Relaxed structures: NbO2

Films of NbO2 with (001) faces were cut to different thicknesses. Each has the bulk's composition, and bare surfaces. The in-plane lattice was held at the bulk's, and all atoms relaxed.

NbO2 (C2/m), relaxed in PBEsol (Quantum ESPRESSO):
{"group": "C2/m", "cell": {"a": 13.131, "b": 3.87, "c": 6.754, "beta": 111.24}, "sites": [["Nb", "4i", 0.0911, 0, 0.1581], ["Nb", "4i", 0.1937, 0, 0.7703], ["O", "4i", 0.0605, 0, 0.8282], ["O", "4i", 0.1367, 0.5, 0.1668], ["O", "4i", 0.1422, 0, 0.4867], ["O", "4i", 0.2354, 0.5, 0.8472]]}

The (001) surface of NbO2 (C2/m), 6.3 Å film, relaxed in PBEsol (Quantum ESPRESSO):
12
Lattice="3.8691 0 0 -1.9346 6.5667 0 0 0 17.3698" pbc="T T F"
O 1.935 1.131 6.354
O 0 2.993 6.354
O 1.935 5.345 6.718
Nb 0 0.733 6.816
Nb 1.935 3.391 6.816
O 0 0.783 8.685
O 1.935 3.341 8.685
Nb 0 0.733 10.554
Nb 1.935 3.391 10.554
O 1.935 5.345 10.652
O 1.935 1.131 11.016
O 0 2.993 11.016

The (001) surface of NbO2 (C2/m), 12.6 Å film, relaxed in PBEsol (Quantum ESPRESSO):
24
Lattice="3.8691 0 0 -1.9346 6.5667 0 0 0 23.66" pbc="T T F"
O 1.935 1.231 6.49
O 0 2.955 6.494
O 1.935 5.383 6.596
Nb 1.935 3.443 6.945
Nb 0 0.751 6.95
O 0 0.709 8.735
O 1.935 3.473 8.726
O 1.935 1.152 10.678
Nb 0 0.666 10.778
O 0 2.813 10.791
Nb 1.935 3.344 10.772
O 1.935 5.311 10.766
Nb 1.935 1.016 12.882
O 1.935 2.937 12.894
Nb 1.935 4.905 12.888
O 0 5.435 12.869
O 0 0.53 12.982
O 1.935 0.972 14.925
O 1.935 4.775 14.934
Nb 1.935 0.931 16.71
Nb 1.935 4.805 16.715
O 1.935 2.865 17.064
O 0 0.451 17.17
O 0 5.293 17.166

The (001) surface of NbO2 (C2/m), 18.9 Å film, relaxed in PBEsol (Quantum ESPRESSO):
36
Lattice="3.8691 0 0 -1.9346 6.5667 0 0 0 29.9501" pbc="T T F"
O 1.935 1.103 6.494
O 0 2.766 6.459
O 1.935 5.216 6.593
Nb 0 0.573 6.902
Nb 1.935 3.261 6.938
O 0 0.605 8.717
O 1.935 3.25 8.713
Nb 0 0.532 10.677
O 0 2.652 10.741
O 1.935 5.184 10.651
Nb 1.935 3.225 10.79
O 1.935 0.989 10.882
Nb 1.935 4.905 12.805
O 0 0.565 12.895
O 1.935 2.877 12.861
O 0 5.499 12.853
Nb 1.935 0.998 13.308
O 1.935 4.766 14.847
O 1.935 1.039 15.103
Nb 1.935 4.808 16.643
O 0 0.307 17.097
Nb 1.935 0.901 17.145
O 1.935 2.929 17.089
O 0 5.241 17.055
O 1.935 4.817 19.068
Nb 1.935 2.58 19.16
O 0 3.154 19.209
O 1.935 0.622 19.299
Nb 0 5.274 19.274
O 1.935 2.556 21.237
O 0 5.201 21.233
Nb 1.935 2.545 23.012
Nb 0 5.233 23.048
O 1.935 0.59 23.357
O 0 3.04 23.491
O 1.935 4.703 23.456
